Monoclinic Mn3FeCo4P4 from first principles

Mn3FeCo4P4 was modelled from MnCoP (Pnma) by replacing 25% of the Mn by Fe in an ordered pattern.

We optimised the atoms and lattice with plane-wave PBEsol in VASP, keeping the symmetry. For comparison we relaxed it with the machine-learned potential SevenNet-l3i5.

Computing times, on virtual CPUs of a shared server
Method | k-points | One run
PBEsol (VASP) | 5×9×5 | 2.9 min on 8 CPUs
SevenNet-l3i5 | n/a | under 1 s on 1 CPU
One run is the wall time to compute the 12-atom cell from scratch, at fixed geometry with those k-points, plus any analysis of its bands, orbitals and charges, which differs between methods.

The formation energy's elemental references include antiferromagnetic fcc Mn and orthorhombic P. The spins were started parallel, and another order may lie lower.

data_Mn3FeCo4P4
_symmetry_space_group_name_H-M 'Pm'
_symmetry_Int_Tables_number 6
_cell_length_a 5.738
_cell_length_b 3.425
_cell_length_c 6.557
_cell_angle_alpha 90
_cell_angle_beta 90.04
_cell_angle_gamma 90
loop_
_atom_site_label
_atom_site_fract_x
_atom_site_fract_y
_atom_site_fract_z
P1 0.7391 0.5 0.6264
P2 0.2623 0 0.3781
P3 0.2325 0.5 0.8716
P4 0.7639 0 0.1264
Fe1 0.0294 0 0.6623
Mn1 0.9725 0.5 0.3342
Mn2 0.5298 0 0.8317
Mn3 0.4695 0.5 0.1675
Co1 0.3586 0.5 0.565
Co2 0.6429 0 0.4361
Co3 0.8571 0.5 0.936
Co4 0.1423 0 0.0647

At 0 K, SevenNet-l3i5 finds no imaginary vibration in a supercell of 24 atoms. Its PBEsol energy of mixing from MnCoP and FeCoP in the Pnma structure is +3 meV/atom.

Formation energy (eV/atom): PBEsol gives −0.705, SevenNet-l3i5 gives −0.639
Spin moment per atom (μB): PBEsol gives 0.88
Volume per atom (Å³): PBEsol gives 10.74, SevenNet-l3i5 gives 11.20
Bulk modulus (GPa): SevenNet-l3i5 gives 142

It has no band gap in PBEsol, and the states at the Fermi level are mainly Mn d and Co d.